TbMnGe2 (Immm)

The starting structure is that of HoIrGe2 (Immm), with Ho replaced by Tb, and Ir replaced by Mn.

Method
VASP relaxed the atoms and the lattice in PBE, with PBE PAW potentials (Mn_pv, Ge_d, Tb_3), a 520 eV cutoff, Gaussian smearing of 0.1 eV and 6×6×6 k-points along the computed cell's own vectors. The spins are collinear and spin–orbit coupling is left out, so no moment has an orbital part. An atom's moment is the part within a sphere round it, so the atoms' moments needn't add up to the cell's. In a test, such moments on V to Ni lay typically 0.2 to 0.4 μB from measured ordered moments. In a test, a search of spin orders like the one below ended with antiparallel spins for three in four known antiferromagnets, and with parallel ones for seven in eight ferromagnets.

Computing times, on virtual CPUs of a shared Intel Xeon server
Method | k-points | Work | Runs | Total CPU time
PBE (VASP) | 6×6×6 | 1 cell of 16 atoms, relaxed | 5 | 5.5 h
A total includes any relaxation, mostly from another method's geometry, and further runs for band edges, spin states, other properties or references, whose cells and meshes can differ.

The 4f electrons of Tb are frozen in the core, as in Tb³⁺, so no computed moment includes theirs. By Hund's rules the free ion has 9 μB, from spin and orbit together, and a crystal's field can lower that. The PBE formation energy is against the pure elements, each relaxed by the same method, and has no fitted corrections. In a test on known compounds, such values lay typically 0.05 eV per atom from measured enthalpies, and over 0.18 in one case of ten. It doesn't show whether the crystal is stable against other compounds.

Structure
The crystal is orthorhombic, Immm (No. 71), with a = 4.379 Å, b = 8.862 Å, c = 15.692 Å. These and the sites are of the conventional cell, and the computed one has 16 atoms.

Element | Site | Position | Spin moment in PBE, without the 4f electrons of Tb (μB)
Mn | 8l | 0, 0.2483, 0.3448 | 2.53
Ge | 8l | 0, 0.1553, 0.1891 | −0.07
Ge | 4i | 0, 0, 0.4198 | −0.04
Ge | 4j | 1/2, 0, 0.0830 | −0.06
Tb | 4j | 0, 1/2, 0.2090 | −0.06
Tb | 4g | 0, 0.2659, 0 | −0.05

Results
Property | Method and value
Net spin moment of the 16-atom cell, without the 4f electrons of Tb | PBE gives 9.85 μB
Formation energy | PBE gives −0.440 eV/atom
Volume | PBE gives 19.03 Å³ per atom

In PBE the state given has parallel spins, and no gap or one of under 0.1 eV. Its spins started with sizes of 4 μB on Mn. The crystal was first relaxed from a start with parallel spins, and two other patterns of signs were then tried at that geometry. The first state is the one given. The nearest other had antiparallel spins that cancel, and lay 63 meV per atom of Mn above it. An order that wasn't tried may lie lower. The relaxation kept the symmetry of the atoms and their starting spins. Any distortions of under 0.02 Å were then averaged out.